Relaxed structures: Tl4MnSnF12

In Tl4MnSnF12 at 6 GPa, every Sn atom was replaced by Hf or Pb. Each began in the structure of Tl4MnSnF12, and the atoms and the lattice relaxed at 6 GPa within its symmetry.

Tl4MnSnF12 (R-3m), at 6 GPa, spin-polarized, relaxed in vdW-DF-cx (SIESTA):
{"group": "R-3m", "cell": {"a": 5.707, "c": 27.783}, "sites": [["F", "18h", 0.003, 0.5015, 0.6246], ["F", "18h", 0.0325, 0.5163, 0.1289], ["Mn", "3b", 0, 0, 0.5], ["Sn", "3a", 0, 0, 0], ["Tl", "6c", 0, 0, 0.1271], ["Tl", "6c", 0, 0, 0.3764]]}

Tl4MnHfF12 (R-3m), at 6 GPa, spin-polarized, relaxed in PBEsol (GPAW):
{"group": "R-3m", "cell": {"a": 5.723, "c": 27.903}, "sites": [["F", "18h", 0.006, 0.503, 0.6249], ["F", "18h", 0.034, 0.517, 0.1292], ["Hf", "3a", 0, 0, 0], ["Mn", "3b", 0, 0, 0.5], ["Tl", "6c", 0, 0, 0.1274], ["Tl", "6c", 0, 0, 0.377]]}

Tl4MnHfF12 (R-3m), at 6 GPa, spin-polarized, relaxed in vdW-DF-cx (SIESTA):
{"group": "R-3m", "cell": {"a": 5.72, "c": 27.823}, "sites": [["F", "18h", 0.0055, 0.5028, 0.6248], ["F", "18h", 0.0332, 0.5166, 0.129], ["Hf", "3a", 0, 0, 0], ["Mn", "3b", 0, 0, 0.5], ["Tl", "6c", 0, 0, 0.1276], ["Tl", "6c", 0, 0, 0.3769]]}

Tl4MnPbF12 (R-3m), at 6 GPa, spin-polarized, relaxed in PBEsol (GPAW):
{"group": "R-3m", "cell": {"a": 5.735, "c": 27.858}, "sites": [["F", "18h", 0.0037, 0.5018, 0.3769], ["F", "18h", 0.0348, 0.5174, 0.1291], ["Mn", "3b", 0, 0, 0.5], ["Pb", "3a", 0, 0, 0], ["Tl", "6c", 0, 0, 0.1275], ["Tl", "6c", 0, 0, 0.3767]]}

Tl4MnPbF12 (R-3m), at 6 GPa, spin-polarized, relaxed in vdW-DF-cx (SIESTA):
{"group": "R-3m", "cell": {"a": 5.735, "c": 27.793}, "sites": [["F", "18h", 0.0095, 0.5047, 0.3779], ["F", "18h", 0.0342, 0.5171, 0.1289], ["Mn", "3b", 0, 0, 0.5], ["Pb", "3a", 0, 0, 0], ["Tl", "6c", 0, 0, 0.1277], ["Tl", "6c", 0, 0, 0.3765]]}
